C14N2H6TeSe (P1)

C14N2H6TeSe was modelled from C7NH3S (P1) by replacing 50% of the S by Se in an ordered pattern, then replacing S by Te.

We optimised the atoms and lattice with plane-wave r2SCAN+D3(BJ) in our DFT code. We then ran the hybrid DD-RSH-CAM (our DFT code) on the result.

Computing times, on virtual CPUs of a shared AMD EPYC server
Method | k-points | One run
r2SCAN+D3(BJ) (our DFT code) | 6×4×2 | 98 s on 1 CPU
r2SCAN+D3(BJ) (VASP) | 6×4×2 | not given
r2SCAN+D4 (our DFT code) | 6×4×2 | 1.7 min on 2 CPUs
mTASK (VASP) | 6×4×2 | not given
DD-RSH-CAM (our DFT code) | 4×2×1 | 70 s on 1 CPU
HSE06+D3(BJ) (our DFT code) | 5×3×2 | 99 s on 2 CPUs
One run is the wall time to compute the 24-atom cell from scratch, at fixed geometry with those k-points, plus any analysis of its bands, orbitals and charges, which differs between methods. One run of DD-RSH-CAM (our DFT code) leaves out the run for its permittivity. Semilocal runs correct the energies, forces and stresses of HSE06+D3(BJ) (our DFT code) for a coarse k-mesh, and a single run's time leaves them out.

An atom moved by 1.9 Å as the cell relaxed, so its bonds may not be those that it was built with. The cell's proportions changed by 121% as it relaxed. Spin-orbit coupling is left out of the properties listed below, though the crystal holds Te. The formation energy's elemental references include diamond-cubic C. DD-RSH-CAM is a range-separated dielectric-dependent hybrid on PBE, with full exact exchange at short range and a share 1/ε∞ at long range. Its range is here the published mean, and isn't fitted. By the cell's electronic permittivity in PBEsol, 1/ε∞ is 18.3%.

The crystal is triclinic (P1). Its primitive cell in extended XYZ format, in Å:
24
Lattice="4.2542 1.3312 -1.2961 2.0218 7.9128 -1.9582 -4.5 -3.3608 11.0836" pbc="T T T"
H -0.08 -0.603 9.473
H -2.005 1.763 8.056
H -1.142 2.194 5.789
H 0.538 4.536 2.672
H 2.278 2.742 2.11
H 1.379 1.902 4.251
C 0.178 -1.413 8.802
C -2.214 3.846 8.579
C -1.873 2.785 7.718
C -1.392 3.011 6.45
C -1.214 4.322 6.006
C 3.58 7.232 3.226
C 0.674 -1.189 7.531
C 2.038 -0.132 3.932
C 0.436 5.572 2.381
C 0.911 6.044 1.175
C 1.765 6.941 -1.176
C 3.01 0.829 1.476
C 2.377 1.697 2.379
C 1.894 1.222 3.581
N -0.732 4.631 4.767
N 3.477 1.252 0.259
Se 0.981 0.43 6.64
Te 1.839 4.98 -0.329

Band gap (eV): r2SCAN+D3(BJ) gives 1.72, DD-RSH-CAM gives 2.67
Formation energy (eV/atom): r2SCAN+D3(BJ) gives 0.092
Volume per atom (Å³): r2SCAN+D3(BJ) gives 12.07

In r2SCAN+D3(BJ) the gap is nearly direct; the valence edge is mainly C p; the conduction edge is mainly C p. The machine-learned potential MACE-MPA-0+D3(BJ) has no result, as it relaxes the crystal to another structure.

In r2SCAN+D3(BJ) it is unstable against its elements.